Relaxed structures: BaTiAs2O8

In BaTiAs2O8, every Ti atom was replaced by Zr or Hf. Each began in the structure of BaTiAs2O8, and the atoms and the lattice relaxed within its symmetry.

BaTiAs2O8 (C2/m), relaxed in PBEsol:
{"group": "C2/m", "cell": {"a": 8.38, "b": 5.444, "c": 7.757, "beta": 94.12}, "sites": [["As", "4i", 0.1309, 0.5, 0.2928], ["Ba", "2a", 0, 0, 0], ["O", "4i", 0.1903, 0.5, 0.0922], ["O", "4i", 0.2252, 0, 0.5426], ["O", "8j", 0.0134, 0.2463, 0.3156], ["Ti", "2c", 0, 0, 0.5]]}

BaZrAs2O8 (C2/m), relaxed in PBEsol:
{"group": "C2/m", "cell": {"a": 8.641, "b": 5.587, "c": 7.928, "beta": 93.12}, "sites": [["As", "4i", 0.1329, 0.5, 0.2799], ["Ba", "2a", 0, 0, 0], ["O", "4i", 0.1961, 0.5, 0.0852], ["O", "4i", 0.2316, 0, 0.5582], ["O", "8j", 0.0207, 0.2511, 0.3051], ["Zr", "2c", 0, 0, 0.5]]}

BaZrAs2O8 (C2/m), held on the lattice of BaTiAs2O8, relaxed in HSE06:
{"group": "C2/m", "cell": {"a": 8.473, "b": 5.43, "c": 7.848, "beta": 93.57}, "sites": [["As", "4i", 0.13, 0.5, 0.2783], ["Ba", "2a", 0, 0, 0], ["O", "4i", 0.1931, 0.5, 0.084], ["O", "4i", 0.237, 0, 0.5558], ["O", "8j", 0.0146, 0.2512, 0.3021], ["Zr", "2c", 0, 0, 0.5]]}

BaZrAs2O8 (C2/m), held on the lattice of BaTiAs2O8, relaxed in PBEsol:
{"group": "C2/m", "cell": {"a": 8.38, "b": 5.444, "c": 7.757, "beta": 94.12}, "sites": [["As", "4i", 0.1261, 0.5, 0.277], ["Ba", "2a", 0, 0, 0], ["O", "4i", 0.1914, 0.5, 0.0799], ["O", "4i", 0.2417, 0, 0.5487], ["O", "8j", 0.0071, 0.2502, 0.2989], ["Zr", "2c", 0, 0, 0.5]]}

BaZrAs2O8 (C2/m), held on the lattice of BaTiAs2O8, relaxed in r2SCAN:
{"group": "C2/m", "cell": {"a": 8.373, "b": 5.444, "c": 7.82, "beta": 94.44}, "sites": [["As", "4i", 0.1246, 0.5, 0.2787], ["Ba", "2a", 0, 0, 0], ["O", "4i", 0.1894, 0.5, 0.0844], ["O", "4i", 0.2428, 0, 0.5495], ["O", "8j", 0.0067, 0.2515, 0.3003], ["Zr", "2c", 0, 0, 0.5]]}
